Crystal record: V2TaIr9 (P4/mmm)

This crystal was derived from V2CrCo9 (P4/mmm) by replacing Co by Ir, then replacing Cr by Ta.

How was it computed?
Structure relaxed by r2SCAN in our DFT code. Relaxed separately: the hybrid HSE06 (our DFT code), PBEsol (our DFT code) and the machine-learned potential SevenNet-0.

Computing times, on virtual CPUs of a shared AMD EPYC server
Method | k-points | One run
r2SCAN (our DFT code) | 8×8×3 | 76 s on 1 CPU
PBEsol (our DFT code) | 8×8×3 | 44 s on 1 CPU
TASK (VASP) | 8×8×3 | not given
r2SCAN (our DFT code, second run) | 8×8×3 | 50 s on 1 CPU
HSEsol (our DFT code) | 8×8×3 | 2.1 min on 8 CPUs
HSE06 (our DFT code) | 8×8×3 | 72 s on 8 CPUs
SevenNet-0 | n/a | under 1 s on 1 CPU
PBEsol+DMFT (w2dynamics) | 10×10×4 | not given
One run is the wall time to compute the 12-atom cell from scratch, at fixed geometry with those k-points, plus any analysis of its bands, orbitals and charges, which differs between methods. DMFT's k-points and times are for primitive cells, which can have fewer atoms, and one run covers its bands and all the iterations of its loop.

HSE06 tends to make a metal's bands too wide and its moments too large, so a GGA is often nearer to measurement. The density of states is a broadened average over interpolated bands, and can be 20% or more from the value at the Fermi level itself.

Where are the atoms?
The crystal is tetragonal (P4/mmm). Its primitive cell in extended XYZ format, in Å:
12
Lattice="3.8409 0 0 0 3.8409 0 0 0 11.5181" pbc="T T T"
V 0 0 3.867
V 0 0 7.651
Ta 0 0 0
Ir 1.92 1.92 0
Ir 0 1.92 5.759
Ir 1.92 0 5.759
Ir 1.92 1.92 3.861
Ir 1.92 1.92 7.657
Ir 0 1.92 1.982
Ir 0 1.92 9.536
Ir 1.92 0 1.982
Ir 1.92 0 9.536

What does the calculation predict?
Formation energy (eV/atom): r2SCAN gives −0.594, HSE06 gives −0.677, PBEsol gives −0.548, SevenNet-0 gives −0.523
Volume per atom (Å³): r2SCAN gives 14.16, HSE06 gives 13.97, PBEsol gives 13.99, SevenNet-0 gives 14.53
Bulk modulus (GPa): r2SCAN gives 348, PBEsol gives 355, SevenNet-0 gives 303
Density of states within 0.4 eV of E_F (states/eV per atom): r2SCAN gives 0.51, HSE06 gives 0.32, PBEsol gives 0.57
Shear modulus (GPa): r2SCAN gives 230, PBEsol gives 233, SevenNet-0 gives 75
Debye temperature from elasticity (K): r2SCAN gives 467, PBEsol gives 468, SevenNet-0 gives 273

It has no band gap in r2SCAN, and the states at the Fermi level are mainly Ir d and V d. It has none in HSEsol or HSE06 either. Dynamical mean-field theory (PBEsol+DMFT in w2dynamics; U = 4.9 eV and J = 0.64 eV on V d) describes the paramagnet at 600 K. Such results depend on U and J. The paramagnet is a Fermi liquid. It has a mass enhancement of 1.1 and no large unscreened d moment.

What is known of its stability?
At 0 K, PBEsol finds no imaginary vibration at the zone centre.